Relaxed structures: Mn2CoS2O4

A uniaxial stress strained Mn2CoS2O4 along [010]. Positive strain is tensile. Indices refer to the conventional cell of the ordered crystal (Cm). The atoms and the rest of the lattice relaxed, so that the only stress is the imposed one.

Mn2CoS2O4 (Cm), -1.6% uniaxial strain along [010], spin-polarized, relaxed in r2SCAN+rVV10:
{"group": "Cm", "cell": {"a": 15.409, "b": 2.841, "c": 5.274, "beta": 90.54}, "sites": [["Co", "2a", 0.0039, 0, 0.9745], ["Mn", "2a", 0.16, 0.5, 0.0148], ["Mn", "2a", 0.3346, 0, 0.003], ["O", "2a", 0.051, 0.5, 0.1674], ["O", "2a", 0.1155, 0, 0.8238], ["O", "2a", 0.2698, 0.5, 0.853], ["O", "2a", 0.3971, 0.5, 0.1495], ["S", "2a", 0.2242, 0, 0.3169], ["S", "2a", 0.444, 0, 0.6971]]}

Mn2CoS2O4 (Cm), -1.6% uniaxial strain along [010], spin-polarized, relaxed in rVV10:
{"group": "Cm", "cell": {"a": 15.558, "b": 2.92, "c": 5.181, "beta": 90.92}, "sites": [["Co", "2a", 0.0033, 0, 0.0295], ["Mn", "2a", 0.1595, 0.5, 0.9792], ["Mn", "2a", 0.3348, 0, 0.9986], ["O", "2a", 0.0495, 0.5, 0.8314], ["O", "2a", 0.1177, 0, 0.1766], ["O", "2a", 0.2711, 0.5, 0.1497], ["O", "2a", 0.3956, 0.5, 0.8473], ["S", "2a", 0.2223, 0, 0.6755], ["S", "2a", 0.4463, 0, 0.3121]]}

Mn2CoS2O4 (Cm), -0.8% uniaxial strain along [010], spin-polarized, relaxed in r2SCAN+rVV10:
{"group": "Cm", "cell": {"a": 15.382, "b": 2.864, "c": 5.26, "beta": 90.71}, "sites": [["Co", "2a", 0.0038, 0, 0.9749], ["Mn", "2a", 0.16, 0.5, 0.0145], ["Mn", "2a", 0.3346, 0, 0.0031], ["O", "2a", 0.0508, 0.5, 0.1666], ["O", "2a", 0.1156, 0, 0.8242], ["O", "2a", 0.2698, 0.5, 0.853], ["O", "2a", 0.397, 0.5, 0.1495], ["S", "2a", 0.2242, 0, 0.3164], ["S", "2a", 0.4441, 0, 0.6978]]}

Mn2CoS2O4 (Cm), -0.8% uniaxial strain along [010], spin-polarized, relaxed in rVV10:
{"group": "Cm", "cell": {"a": 15.525, "b": 2.944, "c": 5.159, "beta": 90.88}, "sites": [["Co", "2a", 0.0032, 0, 0.0303], ["Mn", "2a", 0.1596, 0.5, 0.9786], ["Mn", "2a", 0.3347, 0, 0.998], ["O", "2a", 0.0492, 0.5, 0.832], ["O", "2a", 0.1178, 0, 0.1761], ["O", "2a", 0.2713, 0.5, 0.1499], ["O", "2a", 0.3955, 0.5, 0.8472], ["S", "2a", 0.2219, 0, 0.6758], ["S", "2a", 0.4468, 0, 0.3121]]}

Mn2CoS2O4 (Cm), +0.8% uniaxial strain along [010], spin-polarized, relaxed in r2SCAN+rVV10:
{"group": "Cm", "cell": {"a": 15.333, "b": 2.91, "c": 5.229, "beta": 91.02}, "sites": [["Co", "2a", 0.4964, 0.5, 0.0239], ["Mn", "2a", 0.1654, 0.5, 0.9969], ["Mn", "2a", 0.3396, 0, 0.9857], ["O", "2a", 0.1033, 0, 0.85], ["O", "2a", 0.2299, 0, 0.1473], ["O", "2a", 0.3843, 0.5, 0.1749], ["O", "2a", 0.4496, 0, 0.8351], ["S", "2a", 0.0553, 0.5, 0.3012], ["S", "2a", 0.276, 0.5, 0.6848]]}

Mn2CoS2O4 (Cm), +0.8% uniaxial strain along [010], spin-polarized, relaxed in rVV10:
{"group": "Cm", "cell": {"a": 15.453, "b": 2.991, "c": 5.104, "beta": 91.0}, "sites": [["Co", "2a", 0.0029, 0, 0.0323], ["Mn", "2a", 0.1599, 0.5, 0.9765], ["Mn", "2a", 0.3343, 0, 0.9966], ["O", "2a", 0.0485, 0.5, 0.8329], ["O", "2a", 0.1184, 0, 0.1749], ["O", "2a", 0.2719, 0.5, 0.1509], ["O", "2a", 0.3951, 0.5, 0.8465], ["S", "2a", 0.2209, 0, 0.6767], ["S", "2a", 0.4482, 0, 0.3127]]}

Mn2CoS2O4 (Cm), +1.6% uniaxial strain along [010], spin-polarized, relaxed in r2SCAN+rVV10:
{"group": "Cm", "cell": {"a": 15.312, "b": 2.933, "c": 5.209, "beta": 91.17}, "sites": [["Co", "2a", 0.4965, 0.5, 0.0225], ["Mn", "2a", 0.1655, 0.5, 0.997], ["Mn", "2a", 0.3393, 0, 0.9856], ["O", "2a", 0.1034, 0, 0.8494], ["O", "2a", 0.2297, 0, 0.1478], ["O", "2a", 0.3844, 0.5, 0.1747], ["O", "2a", 0.45, 0, 0.8362], ["S", "2a", 0.055, 0.5, 0.3007], ["S", "2a", 0.2762, 0.5, 0.6861]]}

Mn2CoS2O4 (Cm), +1.6% uniaxial strain along [010], spin-polarized, relaxed in rVV10:
{"group": "Cm", "cell": {"a": 15.418, "b": 3.015, "c": 5.08, "beta": 91.03}, "sites": [["Co", "2a", 0.0028, 0, 0.0332], ["Mn", "2a", 0.16, 0.5, 0.9758], ["Mn", "2a", 0.3343, 0, 0.9961], ["O", "2a", 0.0481, 0.5, 0.8336], ["O", "2a", 0.1186, 0, 0.1742], ["O", "2a", 0.2721, 0.5, 0.1512], ["O", "2a", 0.3949, 0.5, 0.846], ["S", "2a", 0.2203, 0, 0.6768], ["S", "2a", 0.4488, 0, 0.3132]]}

Mn2CoS2O4 (Cm), +1.6% uniaxial strain along [010], other dimensions held, spin-polarized, relaxed in r2SCAN+rVV10:
{"group": "Cm", "cell": {"a": 15.355, "b": 2.933, "c": 5.249, "beta": 90.89}, "sites": [["Co", "2a", 0.4964, 0.5, 0.0225], ["Mn", "2a", 0.1655, 0.5, 0.9971], ["Mn", "2a", 0.3393, 0, 0.9855], ["O", "2a", 0.1036, 0, 0.8513], ["O", "2a", 0.2296, 0, 0.1462], ["O", "2a", 0.3841, 0.5, 0.173], ["O", "2a", 0.4502, 0, 0.8378], ["S", "2a", 0.0545, 0.5, 0.2984], ["S", "2a", 0.2767, 0.5, 0.6882]]}

Mn2CoS2O4 (Cm), +1.6% uniaxial strain along [010], other dimensions held, spin-polarized, relaxed in rVV10:
{"group": "Cm", "cell": {"a": 15.491, "b": 3.015, "c": 5.129, "beta": 90.98}, "sites": [["Co", "2a", 0.003, 0, 0.0321], ["Mn", "2a", 0.1599, 0.5, 0.9764], ["Mn", "2a", 0.3342, 0, 0.9965], ["O", "2a", 0.0484, 0.5, 0.8354], ["O", "2a", 0.1185, 0, 0.1722], ["O", "2a", 0.2718, 0.5, 0.1491], ["O", "2a", 0.3951, 0.5, 0.849], ["S", "2a", 0.2205, 0, 0.6795], ["S", "2a", 0.4487, 0, 0.3099]]}
